Relaxed structures: MgTe

In MgTe, a fraction x of the Te atoms was replaced by S. Every composition used one cell of 12 atoms with 6 of these sites, and the atoms and the lattice relaxed.

MgTe (P63mc), relaxed in AM05 (SIESTA):
{"group": "P6_3mc", "cell": {"a": 4.614, "c": 7.48}, "sites": [["Mg", "2b", "1/3", "2/3", 0.4963], ["Te", "2b", "1/3", "2/3", 0.8737]]}

Mg6Te5S (P31m), relaxed in PBEsol (VASP):
{"group": "P31m", "cell": {"a": 7.739, "c": 7.235}, "sites": [["Mg", "1a", 0, 0, 0.0363], ["Mg", "2b", "1/3", "2/3", 0.9916], ["Mg", "3c", 0, 0.3041, 0.4855], ["S", "1a", 0, 0, 0.3766], ["Te", "2b", "1/3", "2/3", 0.3767], ["Te", "3c", 0, 0.3227, 0.8714]]}

Mg3TeS2 (Cmc21), relaxed in PBEsol (VASP):
{"group": "Cmc2_1", "cell": {"a": 12.646, "b": 7.246, "c": 6.705}, "sites": [["Mg", "4a", 0, 0.1991, 0.0415], ["Mg", "8b", 0.1826, 0.3492, 0.4887], ["S", "8b", 0.1722, 0.337, 0.1234], ["Te", "4a", 0, 0.1777, 0.6243]]}

Mg3TeS2 (Cmc21), relaxed in AM05 (SIESTA):
{"group": "Cmc2_1", "cell": {"a": 12.797, "b": 7.334, "c": 6.771}, "sites": [["Mg", "4a", 0, 0.1979, 0.4601], ["Mg", "8b", 0.1823, 0.3492, 0.0102], ["S", "8b", 0.172, 0.3365, 0.3765], ["Te", "4a", 0, 0.1776, 0.8766]]}

Mg6TeS5 (P31m), relaxed in PBEsol (VASP):
{"group": "P31m", "cell": {"a": 7.124, "c": 6.556}, "sites": [["Mg", "1a", 0, 0, 0.5566], ["Mg", "2b", "1/3", "2/3", 0.5], ["Mg", "3c", 0, 0.3655, 0.994], ["S", "2b", "1/3", "2/3", 0.1251], ["S", "3c", 0, 0.3436, 0.6214], ["Te", "1a", 0, 0, 0.1271]]}

MgS (P63mc), relaxed in AM05 (SIESTA):
{"group": "P6_3mc", "cell": {"a": 4.082, "c": 6.467}, "sites": [["Mg", "2b", "1/3", "2/3", 0.9931], ["S", "2b", "1/3", "2/3", 0.3769]]}
